Relaxed structures: TaNb2MoAl12

One point defect at a time was put into TaNb2MoAl12: Al vacancy (site 3 of 6); Al vacancy (site 6 of 6); Mo-on-Nb antisite. The perfect cell has 32 atoms. Its lattice was held, and the atoms relaxed.

TaNb2MoAl12 (Pmmm), relaxed in PBEsol (VASP):
{"group": "Pmmm", "cell": {"a": 3.82, "b": 7.614, "c": 8.485}, "sites": [["Al", "1c", 0, 0, 0.5], ["Al", "1g", 0, 0.5, 0.5], ["Al", "2o", 0.5, 0.2452, 0], ["Al", "2s", 0.5, 0, 0.2492], ["Al", "2t", 0.5, 0.5, 0.2477], ["Al", "4u", 0, 0.2491, 0.2481], ["Mo", "1a", 0, 0, 0], ["Nb", "2p", 0.5, 0.2481, 0.5], ["Ta", "1e", 0, 0.5, 0]]}

A neutral Al vacancy (site 3 of 6) in TaNb2MoAl12 (Pmmm), 32-atom cell, relaxed in r2SCAN (VASP):
{"group": "Fmm2", "cell": {"a": 7.647, "b": 15.26, "c": 16.966}, "sites": [["Al", "4a", 0, 0, 0.3745], ["Al", "4a", 0, 0, 0.6259], ["Al", "4a", 0, 0, 0.8745], ["Al", "8b", 0.25, 0.25, 0.0016], ["Al", "8c", 0, 0.1185, 0.2462], ["Al", "8c", 0, 0.1241, 0.7479], ["Al", "8c", 0, 0.2479, 0.6256], ["Al", "8c", 0, 0.2493, 0.3742], ["Al", "8d", 0.2426, 0, 0.0026], ["Al", "16e", 0.2366, 0.1179, 0.1259], ["Al", "16e", 0.2494, 0.1244, 0.8744], ["Mo", "8d", 0.2419, 0, 0.7533], ["Nb", "8c", 0, 0.1234, 0.5001], ["Nb", "8c", 0, 0.1274, 0.9977], ["Ta", "8b", 0.25, 0.25, 0.2499]]}

A neutral Al vacancy (site 3 of 6) in TaNb2MoAl12 (Pmmm), 32-atom cell, relaxed in PBEsol (VASP):
{"group": "Fmm2", "cell": {"a": 7.64, "b": 15.229, "c": 16.97}, "sites": [["Al", "4a", 0, 0, 0.3748], ["Al", "4a", 0, 0, 0.6257], ["Al", "4a", 0, 0, 0.8747], ["Al", "8b", 0.25, 0.25, 0.0018], ["Al", "8c", 0, 0.1182, 0.2463], ["Al", "8c", 0, 0.1241, 0.7477], ["Al", "8c", 0, 0.2474, 0.6255], ["Al", "8c", 0, 0.2493, 0.3742], ["Al", "8d", 0.2422, 0, 0.0027], ["Al", "16e", 0.2349, 0.1172, 0.1259], ["Al", "16e", 0.2494, 0.1244, 0.8745], ["Mo", "8d", 0.2416, 0, 0.7534], ["Nb", "8c", 0, 0.1233, 0.5], ["Nb", "8c", 0, 0.1276, 0.9975], ["Ta", "8b", 0.25, 0.25, 0.2499]]}

A neutral Al vacancy (site 6 of 6) in TaNb2MoAl12 (Pmmm), 32-atom cell, relaxed in r2SCAN (VASP):
{"group": "Fmm2", "cell": {"a": 7.647, "b": 15.26, "c": 16.966}, "sites": [["Al", "4a", 0, 0, 0.1251], ["Al", "4a", 0, 0, 0.3756], ["Al", "4a", 0, 0, 0.6253], ["Al", "8b", 0.25, 0.25, 0.2512], ["Al", "8c", 0, 0.1235, 0.9963], ["Al", "8c", 0, 0.1273, 0.4985], ["Al", "8c", 0, 0.2474, 0.375], ["Al", "8c", 0, 0.2495, 0.1243], ["Al", "8d", 0.2419, 0, 0.754], ["Al", "16e", 0.237, 0.1197, 0.8757], ["Al", "16e", 0.2497, 0.125, 0.6242], ["Mo", "8b", 0.25, 0.25, 0.0006], ["Nb", "8c", 0, 0.1246, 0.25], ["Nb", "8c", 0, 0.1286, 0.7475], ["Ta", "8d", 0.2463, 0, 0.5017]]}

A neutral Al vacancy (site 6 of 6) in TaNb2MoAl12 (Pmmm), 32-atom cell, relaxed in PBEsol (VASP):
{"group": "Fmm2", "cell": {"a": 7.64, "b": 15.229, "c": 16.97}, "sites": [["Al", "4a", 0, 0, 0.1252], ["Al", "4a", 0, 0, 0.3756], ["Al", "4a", 0, 0, 0.6252], ["Al", "8b", 0.25, 0.25, 0.2514], ["Al", "8c", 0, 0.1234, 0.9962], ["Al", "8c", 0, 0.1275, 0.4983], ["Al", "8c", 0, 0.2469, 0.375], ["Al", "8c", 0, 0.2494, 0.1243], ["Al", "8d", 0.2416, 0, 0.754], ["Al", "16e", 0.2354, 0.1191, 0.8756], ["Al", "16e", 0.2498, 0.1251, 0.6243], ["Mo", "8b", 0.25, 0.25, 0.0006], ["Nb", "8c", 0, 0.1245, 0.2501], ["Nb", "8c", 0, 0.1286, 0.7474], ["Ta", "8d", 0.246, 0, 0.5018]]}

A neutral Mo-on-Nb antisite in TaNb2MoAl12 (Pmmm), 32-atom cell, relaxed in r2SCAN (VASP):
{"group": "Fmm2", "cell": {"a": 7.647, "b": 16.966, "c": 15.26}, "sites": [["Al", "8c", 0, 0.1251, 0.5003], ["Al", "8c", 0, 0.1253, 0.0003], ["Al", "8c", 0, 0.1259, 0.7498], ["Al", "8c", 0, 0.1261, 0.2497], ["Al", "8c", 0, 0.2499, 0.6226], ["Al", "8c", 0, 0.25, 0.3776], ["Al", "8d", 0.2475, 0, 0.249], ["Al", "8d", 0.2483, 0, 0.0008], ["Al", "16e", 0.2495, 0.1258, 0.1245], ["Al", "16e", 0.2499, 0.1257, 0.3755], ["Mo", "4a", 0, 0, 0.1233], ["Mo", "8b", 0.25, 0.25, 0.001], ["Nb", "4a", 0, 0, 0.376], ["Nb", "4a", 0, 0, 0.6241], ["Nb", "4a", 0, 0, 0.8759], ["Ta", "8b", 0.25, 0.25, 0.2494]]}

A neutral Mo-on-Nb antisite in TaNb2MoAl12 (Pmmm), 32-atom cell, relaxed in PBEsol (VASP):
{"group": "Fmm2", "cell": {"a": 7.64, "b": 16.97, "c": 15.229}, "sites": [["Al", "8c", 0, 0.1252, 0.5003], ["Al", "8c", 0, 0.1253, 0.0003], ["Al", "8c", 0, 0.1258, 0.7498], ["Al", "8c", 0, 0.126, 0.2497], ["Al", "8c", 0, 0.2499, 0.3778], ["Al", "8c", 0, 0.25, 0.6224], ["Al", "8d", 0.2473, 0, 0.2489], ["Al", "8d", 0.2483, 0, 0.0008], ["Al", "16e", 0.2496, 0.1258, 0.1245], ["Al", "16e", 0.2499, 0.1256, 0.3755], ["Mo", "4a", 0, 0, 0.123], ["Mo", "8b", 0.25, 0.25, 0.0011], ["Nb", "4a", 0, 0, 0.3763], ["Nb", "4a", 0, 0, 0.6241], ["Nb", "4a", 0, 0, 0.8759], ["Ta", "8b", 0.25, 0.25, 0.2493]]}
